Relaxed structures: V2CGe

Films of V2CGe with (11-20) faces were cut to different thicknesses. Each has the bulk's composition, and bare surfaces. The in-plane lattice was held at the bulk's, and all atoms relaxed.

V2CGe (P63/mmc), relaxed in r2SCAN+D3(BJ)-ATM:
{"group": "P6_3/mmc", "cell": {"a": 2.991, "c": 12.0}, "sites": [["C", "2a", 0, 0, 0], ["Ge", "2c", "1/3", "2/3", 0.25], ["V", "4f", "1/3", "2/3", 0.5889]]}

The (11-20) surface of V2CGe (P63/mmc), 4.5 Å film, relaxed in r2SCAN:
24
Lattice="12.0341 0 0 0 5.1983 0 0 0 15.9688" pbc="T T F"
Ge 9.026 0.504 6.319
Ge 3.009 4.694 6.319
C 0 2.599 6.546
C 6.017 2.599 6.546
V 0.946 0.928 6.572
V 5.071 0.928 6.572
V 6.963 4.27 6.572
V 11.088 4.27 6.572
C 0 0 7.984
C 6.017 0 7.984
Ge 3.009 1.615 7.984
V 7.203 1.734 7.984
V 10.848 1.734 7.984
V 1.186 3.464 7.984
V 4.831 3.464 7.984
Ge 9.026 3.584 7.984
V 0.946 0.928 9.397
V 5.071 0.928 9.397
C 0 2.599 9.423
C 6.017 2.599 9.423
V 6.963 4.27 9.397
V 11.088 4.27 9.397
Ge 9.026 0.504 9.65
Ge 3.009 4.694 9.65

The (11-20) surface of V2CGe (P63/mmc), 4.5 Å film, relaxed in PBEsol:
24
Lattice="12.0846 0 0 0 5.142 0 0 0 15.9688" pbc="T T F"
Ge 9.063 0.58 6.445
Ge 3.021 4.562 6.445
C 0 2.571 6.518
C 6.042 2.571 6.518
V 0.982 0.935 6.597
V 5.061 0.935 6.597
V 7.024 4.207 6.597
V 11.103 4.207 6.597
C 0 0 7.984
C 6.042 0 7.984
Ge 3.021 1.655 7.984
V 7.187 1.715 7.984
V 10.94 1.715 7.984
V 1.145 3.427 7.984
V 4.897 3.427 7.984
Ge 9.063 3.487 7.984
V 0.982 0.935 9.371
V 5.061 0.935 9.371
V 7.024 4.207 9.371
V 11.103 4.207 9.371
Ge 9.063 0.58 9.524
C 0 2.571 9.451
C 6.042 2.571 9.451
Ge 3.021 4.562 9.524

The (11-20) surface of V2CGe (P63/mmc), 4.5 Å film, relaxed in r2SCAN+D3(BJ)-ATM:
24
Lattice="11.9987 0 0 0 5.1811 0 0 0 15.9688" pbc="T T F"
Ge 8.999 0.515 6.318
Ge 3 4.666 6.318
C 0 2.591 6.545
C 5.999 2.591 6.545
V 0.947 0.924 6.571
V 5.053 0.924 6.571
V 6.946 4.257 6.571
V 11.052 4.257 6.571
C 0 0 7.984
C 5.999 0 7.984
Ge 3 1.605 7.984
V 7.185 1.728 7.984
V 10.813 1.728 7.984
V 1.185 3.453 7.984
V 4.814 3.453 7.984
Ge 8.999 3.576 7.984
V 0.947 0.924 9.398
V 5.053 0.924 9.398
C 0 2.591 9.424
C 5.999 2.591 9.424
V 6.946 4.257 9.398
V 11.052 4.257 9.398
Ge 8.999 0.515 9.65
Ge 3 4.666 9.65

The (11-20) surface of V2CGe (P63/mmc), 5.9 Å film, relaxed in r2SCAN:
32
Lattice="12.0341 0 0 0 5.1983 0 0 0 17.4532" pbc="T T F"
Ge 9.026 0.552 6.371
Ge 3.009 4.647 6.371
C 0 2.599 6.512
C 6.017 2.599 6.512
V 0.965 0.926 6.578
V 5.052 0.926 6.578
V 6.982 4.272 6.578
V 11.069 4.272 6.578
Ge 3.009 1.71 7.852
Ge 9.026 3.489 7.852
C 0 0 8.018
C 6.017 0 8.018
V 7.132 1.729 7.968
V 10.919 1.729 7.968
V 1.115 3.469 7.968
V 4.902 3.469 7.968
C 0 2.599 9.435
C 6.017 2.599 9.435
V 1.115 0.87 9.485
V 4.902 0.87 9.485
V 7.132 4.328 9.485
V 10.919 4.328 9.485
Ge 9.026 0.889 9.601
Ge 3.009 4.309 9.601
C 0 0 10.941
C 6.017 0 10.941
V 6.982 1.673 10.875
V 11.069 1.673 10.875
V 0.965 3.525 10.875
V 5.052 3.525 10.875
Ge 3.009 2.047 11.082
Ge 9.026 3.151 11.082

The (11-20) surface of V2CGe (P63/mmc), 5.9 Å film, relaxed in PBEsol:
32
Lattice="12.0846 0 0 0 5.142 0 0 0 17.4532" pbc="T T F"
Ge 9.063 0.61 6.46
C 0 2.571 6.521
C 6.042 2.571 6.521
Ge 3.021 4.532 6.46
V 0.996 0.925 6.61
V 5.046 0.925 6.61
V 7.038 4.217 6.61
V 11.089 4.217 6.61
Ge 3.021 1.725 7.867
Ge 9.063 3.416 7.867
C 0 0 8.014
C 6.042 0 8.014
V 7.143 1.707 7.983
V 10.984 1.707 7.983
V 1.1 3.435 7.983
V 4.942 3.435 7.983
C 0 2.571 9.439
C 6.042 2.571 9.439
V 1.1 0.864 9.47
V 4.942 0.864 9.47
V 7.143 4.278 9.47
V 10.984 4.278 9.47
Ge 9.063 0.845 9.586
Ge 3.021 4.296 9.586
V 7.038 1.646 10.843
V 11.089 1.646 10.843
V 0.996 3.496 10.843
V 5.046 3.496 10.843
C 0 0 10.932
C 6.042 0 10.932
Ge 3.021 1.961 10.994
Ge 9.063 3.181 10.994

The (11-20) surface of V2CGe (P63/mmc), 5.9 Å film, relaxed in r2SCAN+D3(BJ)-ATM:
32
Lattice="11.9987 0 0 0 5.1811 0 0 0 17.4532" pbc="T T F"
Ge 8.999 0.561 6.374
Ge 3 4.62 6.374
C 0 2.591 6.514
C 5.999 2.591 6.514
V 0.965 0.921 6.578
V 5.034 0.921 6.578
V 6.964 4.26 6.578
V 11.034 4.26 6.578
Ge 3 1.7 7.855
Ge 8.999 3.481 7.855
C 0 0 8.019
C 5.999 0 8.019
V 7.114 1.724 7.97
V 10.884 1.724 7.97
V 1.115 3.457 7.97
V 4.885 3.457 7.97
C 0 2.591 9.435
C 5.999 2.591 9.435
V 1.115 0.867 9.483
V 4.885 0.867 9.483
V 7.114 4.315 9.483
V 10.884 4.315 9.483
Ge 8.999 0.89 9.598
Ge 3 4.291 9.598
C 0 0 10.939
C 5.999 0 10.939
V 6.964 1.67 10.875
V 11.034 1.67 10.875
V 0.965 3.511 10.875
V 5.034 3.511 10.875
Ge 3 2.029 11.079
Ge 8.999 3.152 11.079

The (11-20) surface of V2CGe (P63/mmc), 7.4 Å film, relaxed in r2SCAN:
40
Lattice="12.0341 0 0 0 5.1983 0 0 0 18.9376" pbc="T T F"
Ge 9.026 0.556 6.337
Ge 3.009 4.643 6.337
C 0 2.599 6.526
C 6.017 2.599 6.526
V 0.974 0.931 6.57
V 5.043 0.931 6.57
V 6.991 4.267 6.57
V 11.06 4.267 6.57
Ge 3.009 1.706 7.862
Ge 9.026 3.492 7.862
C 0 0 7.985
C 6.017 0 7.985
V 7.154 1.731 7.96
V 10.897 1.731 7.96
V 1.137 3.467 7.96
V 4.88 3.467 7.96
Ge 9.026 0.821 9.469
V 1.023 0.884 9.469
V 4.994 0.884 9.469
C 0 2.599 9.469
C 6.017 2.599 9.469
V 7.04 4.314 9.469
V 11.011 4.314 9.469
Ge 3.009 4.377 9.469
C 0 0 10.952
C 6.017 0 10.952
V 7.154 1.731 10.978
V 10.897 1.731 10.978
V 1.137 3.467 10.978
V 4.88 3.467 10.978
Ge 3.009 1.706 11.075
Ge 9.026 3.492 11.075
V 0.974 0.931 12.367
V 5.043 0.931 12.367
C 0 2.599 12.412
C 6.017 2.599 12.412
V 6.991 4.267 12.367
V 11.06 4.267 12.367
Ge 9.026 0.556 12.601
Ge 3.009 4.643 12.601

The (11-20) surface of V2CGe (P63/mmc), 7.4 Å film, relaxed in PBEsol:
40
Lattice="12.0846 0 0 0 5.142 0 0 0 18.9376" pbc="T T F"
Ge 9.063 0.612 6.422
Ge 3.021 4.53 6.422
C 0 2.571 6.539
C 6.042 2.571 6.539
V 1.015 0.941 6.622
V 5.028 0.941 6.622
V 7.057 4.201 6.622
V 11.07 4.201 6.622
Ge 3.021 1.716 7.889
Ge 9.063 3.426 7.889
C 0 0 7.994
C 6.042 0 7.994
V 7.163 1.71 7.986
V 10.964 1.71 7.986
V 1.121 3.432 7.986
V 4.921 3.432 7.986
Ge 9.063 0.806 9.469
V 1.032 0.874 9.469
V 5.01 0.874 9.469
C 0 2.571 9.469
C 6.042 2.571 9.469
Ge 3.021 4.336 9.469
V 7.074 4.268 9.469
V 11.053 4.268 9.469
C 0 0 10.943
C 6.042 0 10.943
Ge 3.021 1.716 11.049
V 7.163 1.71 10.951
V 10.964 1.71 10.951
V 1.121 3.432 10.951
V 4.921 3.432 10.951
Ge 9.063 3.426 11.049
V 1.015 0.941 12.316
V 5.028 0.941 12.316
V 7.057 4.201 12.316
V 11.07 4.201 12.316
C 0 2.571 12.399
C 6.042 2.571 12.399
Ge 9.063 0.612 12.515
Ge 3.021 4.53 12.515

The (11-20) surface of V2CGe (P63/mmc), 7.4 Å film, relaxed in r2SCAN+D3(BJ)-ATM:
40
Lattice="11.9987 0 0 0 5.1811 0 0 0 18.9376" pbc="T T F"
Ge 8.999 0.566 6.343
Ge 3 4.615 6.343
C 0 2.591 6.528
C 5.999 2.591 6.528
V 0.975 0.926 6.573
V 5.024 0.926 6.573
V 6.975 4.255 6.573
V 11.023 4.255 6.573
Ge 3 1.698 7.869
Ge 8.999 3.484 7.869
C 0 0 7.988
C 5.999 0 7.988
V 7.135 1.725 7.964
V 10.863 1.725 7.964
V 1.136 3.456 7.964
V 4.864 3.456 7.964
Ge 8.999 0.821 9.469
V 1.024 0.881 9.469
V 4.975 0.881 9.469
C 0 2.591 9.469
C 5.999 2.591 9.469
V 7.024 4.301 9.469
V 10.975 4.301 9.469
Ge 3 4.36 9.469
C 0 0 10.95
C 5.999 0 10.95
V 7.135 1.725 10.974
V 10.863 1.725 10.974
V 1.136 3.456 10.974
V 4.864 3.456 10.974
Ge 3 1.698 11.068
Ge 8.999 3.484 11.068
V 0.975 0.926 12.364
V 5.024 0.926 12.364
C 0 2.591 12.409
C 5.999 2.591 12.409
V 6.975 4.255 12.364
V 11.023 4.255 12.364
Ge 8.999 0.566 12.595
Ge 3 4.615 12.595
